Relaxed structures: MgCd3Hg2S6

In MgCd3Hg2S6, one Hg atom in 6 (site 1 of 2) was replaced by Al, Ga or Au. All runs used one cell of 36 atoms, in which the atoms and the lattice relaxed.

MgCd3Hg2S6 (Cm), relaxed in r2SCAN:
{"group": "Cm", "cell": {"a": 13.718, "b": 4.149, "c": 11.697, "beta": 115.15}, "sites": [["Cd", "2a", 0.0014, 0, 0.003], ["Cd", "2a", 0.3336, 0, 0.6623], ["Cd", "2a", 0.4997, 0.5, 0.4969], ["Hg", "2a", 0.1663, 0.5, 0.8331], ["Hg", "2a", 0.3322, 0, 0.1719], ["Mg", "2a", 0.1675, 0.5, 0.3324], ["S", "2a", 0.0075, 0.5, 0.3757], ["S", "2a", 0.1647, 0, 0.217], ["S", "2a", 0.1667, 0, 0.7054], ["S", "2a", 0.3299, 0.5, 0.5335], ["S", "2a", 0.3331, 0.5, 0.0438], ["S", "2a", 0.4973, 0, 0.8751]]}

MgCd3Hg2S6 (Cm), relaxed in PBEsol:
{"group": "Cm", "cell": {"a": 13.607, "b": 4.12, "c": 11.597, "beta": 115.12}, "sites": [["Cd", "2a", 0.0009, 0, 0.0023], ["Cd", "2a", 0.3336, 0, 0.6627], ["Cd", "2a", 0.4999, 0.5, 0.4976], ["Hg", "2a", 0.1661, 0.5, 0.8329], ["Hg", "2a", 0.3327, 0, 0.1714], ["Mg", "2a", 0.1675, 0.5, 0.3322], ["S", "2a", 0.0064, 0.5, 0.3761], ["S", "2a", 0.1647, 0, 0.2152], ["S", "2a", 0.1669, 0, 0.7059], ["S", "2a", 0.3307, 0.5, 0.5351], ["S", "2a", 0.333, 0.5, 0.0435], ["S", "2a", 0.4974, 0, 0.8751]]}

Al substituting for Hg (site 1 of 2) in MgCd3Hg2S6 (Cm), 1 in 6, relaxed in r2SCAN:
36
Lattice="-6.8277 -6.231 -0.0033 6.8277 -6.231 0.0033 -4.9604 0 10.5566" pbc="T T T"
Cd -6.784 -6.231 0.032
Cd -0.068 -8.251 0.071
Cd -0.068 -4.211 0.071
S 4.369 -6.231 0.504
S -2.607 -8.089 0.585
S -2.607 -4.373 0.585
Hg -3.131 -10.369 1.805
Al -3.112 -6.231 1.787
Hg -3.131 -2.093 1.805
S 1.159 -8.309 2.304
S -5.368 -6.231 2.259
S 1.159 -4.153 2.304
Mg -6.116 -8.305 3.511
Mg 0.611 -6.231 3.485
Mg -6.116 -4.157 3.511
S -1.899 -6.231 3.739
S -1.693 -10.412 3.952
S -1.693 -2.05 3.952
Cd -2.431 -8.334 5.204
Cd 4.352 -6.231 5.242
Cd -2.431 -4.128 5.204
S -4.926 -8.305 5.639
S 1.829 -6.231 5.622
S -4.926 -4.157 5.639
Cd -5.555 -10.377 6.995
Cd -5.55 -6.231 6.996
Cd -5.555 -2.085 6.995
S -1.227 -8.305 7.431
S -8.054 -6.231 7.445
S -1.227 -4.157 7.431
Hg -1.936 -10.383 8.746
Hg -1.936 -2.078 8.746
Hg -1.834 -6.231 8.818
S -4.448 -10.341 9.296
S -4.383 -6.231 9.252
S -4.448 -2.121 9.296

Al substituting for Hg (site 1 of 2) in MgCd3Hg2S6 (Cm), 1 in 6, relaxed in PBEsol:
36
Lattice="-6.782 -6.1799 -0.0058 6.782 -6.1799 0.0058 -4.9235 0 10.4691" pbc="T T T"
Cd -6.748 -6.18 0.018
Cd -0.062 -8.185 0.058
Cd -0.062 -4.175 0.058
S 4.336 -6.18 0.495
S -2.577 -8.05 0.562
S -2.577 -4.31 0.562
Hg -3.107 -10.289 1.798
Al -3.085 -6.18 1.759
Hg -3.107 -2.071 1.798
S -5.343 -6.18 2.215
S 1.162 -8.24 2.265
S 1.162 -4.119 2.265
Mg -6.078 -8.235 3.477
Mg 0.61 -6.18 3.462
Mg -6.078 -4.125 3.477
S -1.89 -6.18 3.724
S -1.699 -10.324 3.925
S -1.699 -2.036 3.925
Cd -2.419 -8.262 5.174
Cd 4.324 -6.18 5.213
Cd -2.419 -4.098 5.174
S -4.893 -8.237 5.604
S 1.826 -6.18 5.594
S -4.893 -4.123 5.604
Cd -5.521 -10.292 6.94
Cd -5.516 -6.18 6.94
Cd -5.521 -2.067 6.94
S -1.217 -8.24 7.38
S -7.997 -6.18 7.388
S -1.217 -4.12 7.38
Hg -1.915 -10.302 8.687
Hg -1.823 -6.18 8.741
Hg -1.915 -2.057 8.687
S -4.405 -10.257 9.211
S -4.344 -6.18 9.168
S -4.405 -2.102 9.211

Ga substituting for Hg (site 1 of 2) in MgCd3Hg2S6 (Cm), 1 in 6, relaxed in r2SCAN:
36
Lattice="-6.8251 -6.2391 -0.0067 6.8251 -6.2391 0.0067 -4.9534 0 10.5593" pbc="T T T"
Cd -6.78 -6.239 0.026
Cd -0.057 -8.27 0.068
Cd -0.057 -4.208 0.068
S 4.364 -6.239 0.496
S -2.599 -8.127 0.573
S -2.599 -4.351 0.573
Hg -3.127 -10.39 1.799
Ga -3.105 -6.239 1.784
Hg -3.127 -2.089 1.799
S 1.159 -8.318 2.307
S -5.395 -6.239 2.261
S 1.159 -4.16 2.307
Mg -6.119 -8.318 3.51
Mg 0.616 -6.239 3.491
Mg -6.119 -4.16 3.51
S -1.886 -6.239 3.773
S -1.699 -10.425 3.954
S -1.699 -2.054 3.954
Cd -2.433 -8.346 5.209
Cd 4.355 -6.239 5.248
Cd -2.433 -4.132 5.209
S -4.93 -8.317 5.641
S 1.832 -6.239 5.628
S -4.93 -4.161 5.641
Cd -5.55 -10.393 6.996
Cd -5.545 -6.239 6.996
Cd -5.55 -2.085 6.996
S -1.225 -8.314 7.435
S -8.049 -6.239 7.445
S -1.225 -4.165 7.435
Hg -1.916 -10.395 8.756
Hg -1.834 -6.239 8.815
Hg -1.916 -2.083 8.756
S -4.434 -10.359 9.291
S -4.38 -6.239 9.255
S -4.434 -2.12 9.291

Ga substituting for Hg (site 1 of 2) in MgCd3Hg2S6 (Cm), 1 in 6, relaxed in PBEsol:
36
Lattice="-6.7788 -6.1876 -0.0086 6.7788 -6.1876 0.0086 -4.9168 0 10.4719" pbc="T T T"
Cd -6.743 -6.188 0.014
Cd -0.051 -8.205 0.055
Cd -0.051 -4.171 0.055
S 4.331 -6.188 0.489
S -2.569 -8.085 0.55
S -2.569 -4.29 0.55
Hg -3.102 -10.306 1.79
Ga -3.077 -6.188 1.757
Hg -3.102 -2.07 1.79
S -5.368 -6.188 2.218
S 1.162 -8.25 2.268
S 1.162 -4.126 2.268
Mg -6.082 -8.248 3.477
Mg 0.614 -6.188 3.467
Mg -6.082 -4.128 3.477
S -1.878 -6.188 3.758
S -1.707 -10.335 3.927
S -1.707 -2.04 3.927
Cd -2.419 -8.272 5.178
Cd 4.326 -6.188 5.217
Cd -2.419 -4.103 5.178
S -4.895 -8.248 5.606
S 1.829 -6.188 5.6
S -4.895 -4.127 5.606
Cd -5.515 -10.307 6.941
Cd -5.509 -6.188 6.94
Cd -5.515 -2.068 6.941
S -1.215 -8.248 7.384
S -7.99 -6.188 7.388
S -1.215 -4.127 7.384
Hg -1.897 -10.314 8.694
Hg -1.822 -6.188 8.741
Hg -1.897 -2.062 8.694
S -4.392 -10.276 9.207
S -4.341 -6.188 9.172
S -4.392 -2.099 9.207

Au substituting for Hg (site 1 of 2) in MgCd3Hg2S6 (Cm), 1 in 6, spin-polarized, relaxed in r2SCAN:
36
Lattice="-6.8666 -6.2434 -0.0729 6.8666 -6.2434 0.0729 -4.8808 0 10.3889" pbc="T T T"
Cd -0.071 -8.294 0.06
Cd -0.071 -4.193 0.06
S 4.345 -6.243 0.446
S -2.565 -8.167 0.586
S -2.565 -4.32 0.586
Hg -3.078 -10.379 1.681
Hg -3.078 -2.107 1.681
S -5.706 -6.243 2.063
S 1.245 -8.326 2.24
S 1.245 -4.16 2.24
Au -3.353 -6.243 2.286
Mg -6.156 -8.318 3.342
Mg -6.156 -4.168 3.342
Mg 0.791 -6.243 3.43
S -1.7 -10.431 3.873
S -1.62 -6.243 3.89
S -1.7 -2.055 3.873
Cd -2.395 -8.351 5.133
Cd -9.274 -6.243 5.108
Cd -2.395 -4.136 5.133
S -4.917 -8.301 5.464
S -4.917 -4.186 5.464
S 1.939 -6.243 5.593
Cd -5.521 -10.373 6.816
Cd -5.55 -6.243 6.835
Cd -5.521 -2.114 6.816
S -8.043 -6.243 7.324
S -1.16 -8.367 7.362
S -1.16 -4.119 7.362
Hg -1.826 -6.243 8.61
Hg -8.622 -8.314 8.746
Hg -8.622 -4.172 8.746
S -4.33 -10.345 9.062
S -4.339 -6.243 9.07
S -4.33 -2.142 9.062
Cd 1.956 -6.243 10.337

Au substituting for Hg (site 1 of 2) in MgCd3Hg2S6 (Cm), 1 in 6, spin-polarized, relaxed in PBEsol:
36
Lattice="-6.8091 -6.1896 -0.0685 6.8091 -6.1896 0.0685 -4.8459 0 10.3175" pbc="T T T"
Cd -0.073 -8.229 0.053
Cd -0.073 -4.15 0.053
S 4.302 -6.19 0.446
S -2.544 -8.105 0.568
S -2.544 -4.274 0.568
Hg -3.055 -10.291 1.686
Hg -3.055 -2.089 1.686
S -5.645 -6.19 2.047
Au -3.277 -6.19 2.144
S 1.236 -8.254 2.21
S 1.236 -4.125 2.21
Mg -6.099 -8.24 3.326
Mg -6.099 -4.139 3.326
Mg 0.769 -6.19 3.416
S -1.703 -10.338 3.854
S -1.642 -6.19 3.852
S -1.703 -2.042 3.854
Cd -2.381 -8.265 5.099
Cd -9.201 -6.19 5.083
Cd -2.381 -4.114 5.099
S -4.876 -8.233 5.453
S -4.876 -4.147 5.453
S 1.925 -6.19 5.572
Cd -5.48 -10.288 6.784
Cd -5.503 -6.19 6.8
Cd -5.48 -2.092 6.784
S -1.157 -8.287 7.311
S -7.977 -6.19 7.279
S -1.157 -4.092 7.311
Hg -1.813 -6.19 8.563
Hg -8.558 -8.249 8.67
Hg -8.558 -4.13 8.67
S -4.293 -10.265 9.006
S -4.304 -6.19 9.014
S -4.293 -2.114 9.006
Cd 1.929 -6.19 10.286
